Trigonal RbNiF6 from first principles

This crystal was modelled from RbPdF6 (R-3m) by replacing Pd by Ni.

Structure relaxed by r2SCAN in the program VASP. Relaxed separately: PBEsol (Quantum ESPRESSO) and the machine-learned potential SevenNet-l3i5.

Computing times, on virtual CPUs of a shared Intel Xeon server
Method | k-points | One run
r2SCAN (VASP) | 8×8×8 | not given
r2SCAN (GPAW) | 8×8×8 | 4.6 min on 8 CPUs
PBEsol (Quantum ESPRESSO) | 8×8×8 | not given
SevenNet-l3i5 | n/a | under 1 s on 1 CPU
One run is the wall time to compute the 8-atom cell from scratch, at fixed geometry with those k-points, plus any analysis of its bands, orbitals and charges, which differs between methods.

r2SCAN often misses the gap of magnetic compounds like this one. The density of states is a broadened average over interpolated bands, and can be 20% or more from the value at the Fermi level itself. Bulk RbNiF6 was computed with parallel spins. At its relaxed geometry under PBEsol, one antiparallel start ends about 55 meV per magnetic atom higher, and no other order was tried.

The crystal is trigonal, R-3m (No. 166, hexagonal axes), with a = 7.398 Å, c = 7.340 Å. Its sites are F 18h (0.2218, 0.4435, 0.026); Rb 3a (0, 0, 0); Ni 3b (0, 0, 1/2).

Formation energy (eV/atom): r2SCAN gives −1.847, PBEsol gives −1.681
Spin moment per atom (μB): r2SCAN gives 0.12, PBEsol gives 0.12
Volume per atom (Å³): r2SCAN gives 14.50, PBEsol gives 14.93, SevenNet-l3i5 gives 15.75
Bulk modulus (GPa): SevenNet-l3i5 gives 32
Density of states at E_F (states/eV per atom): r2SCAN gives 0.67, PBEsol gives 0.94

It has no band gap in r2SCAN, and the states at the Fermi level are mainly F p and Ni d. Local-orbital LDA in the program SIESTA disagrees on the volume per atom, giving 12.58 Å³. The hybrid HSE06 in the program VASP has no result, as it failed a test of convergence. PBEsol+DMFT in the program w2dynamics has no result, as its self-consistent loop didn't settle.

At 0 K, SevenNet-l3i5 finds a vibration that is very soft or unstable.